Computed properties of TiW2Mn (F-43m)

The starting structure is a calculated one from the Open Quantum Materials Database.

Method
Our DFT code relaxed the cell in PBEsol, with our DFT code's soft PAW datasets, plane waves to 420 eV, Gaussian smearing of 0.1 eV. That geometry also served for the hybrid HSE06 (our DFT code). A copy was also relaxed with the machine-learned potential MACE-MPA-0.

Computing times, on virtual CPUs of a shared AMD EPYC server
Method | k-points | One run
PBEsol (our DFT code) | 11×11×11 | 18 s on 1 CPU
r2SCAN (our DFT code) | 11×11×11 | 17 s on 1 CPU
rMS-RPBEl (VASP) | 11×11×11 | not given
HSE06 (our DFT code) | 10×10×10 | 31 s on 6 CPUs
MACE-MPA-0 | n/a | under 1 s on 1 CPU
PBEsol+DMFT (w2dynamics) | 10×10×10 | not given
One run is the wall time to compute the 4-atom cell from scratch, at fixed geometry with those k-points, plus any analysis of its bands, orbitals and charges, which differs between methods. DMFT's k-points and times are for primitive cells, which can have fewer atoms, and one run covers its bands and all the iterations of its loop.

The properties listed below are for a state with no moment on Mn. The formation energy's elemental references include antiferromagnetic fcc Mn. HSE06 tends to make a metal's bands too wide and its moments too large, so a GGA is often nearer to measurement. The density of states is a broadened average over interpolated bands, and can be 20% or more from the value at the Fermi level itself.

Structure
The crystal is cubic (F-43m). Its primitive cell in JSON:
{"lattice_angstrom": [[0.0, 3.0545, 3.0545], [3.0545, 0.0, 3.0545], [3.0545, 3.0545, 0.0]], "species": ["Ti", "Mn", "W", "W"], "fractional": [[0.0, 0.0, 0.0], [0.25, 0.25, 0.25], [0.5, 0.5, 0.5], [0.75, 0.75, 0.75]]}

Properties
Property | Method and value
Formation energy (eV/atom) | PBEsol gives −0.105, MACE-MPA-0 gives −0.108
Volume per atom (Å³) | PBEsol gives 14.25, MACE-MPA-0 gives 14.98
Bulk modulus (GPa) | PBEsol gives 257, MACE-MPA-0 gives 255
Density of states at E_F (states/eV per atom) | PBEsol gives 0.60, HSE06 gives 0.68
Shear modulus (GPa) | PBEsol gives 108, MACE-MPA-0 gives 101
Debye temperature from elasticity (K) | PBEsol gives 385, MACE-MPA-0 gives 377

It has no band gap in PBEsol, and the states at the Fermi level are mainly Mn d and W d. It has none in HSE06 either. r2SCAN in our DFT code disagrees on the formation energy, giving 0.021 eV/atom. Dynamical mean-field theory (PBEsol+DMFT in w2dynamics; U = 6 eV and J = 0.76 eV on Mn d; U = 3.7 eV and J = 0.57 eV on Ti d) describes the paramagnet at 600 K. Such results depend on U and J. The paramagnet is a Fermi liquid. It has a mass enhancement of 1.2 and no large unscreened d moment.

Stability
At 0 K, PBEsol finds no imaginary vibration at the zone centre.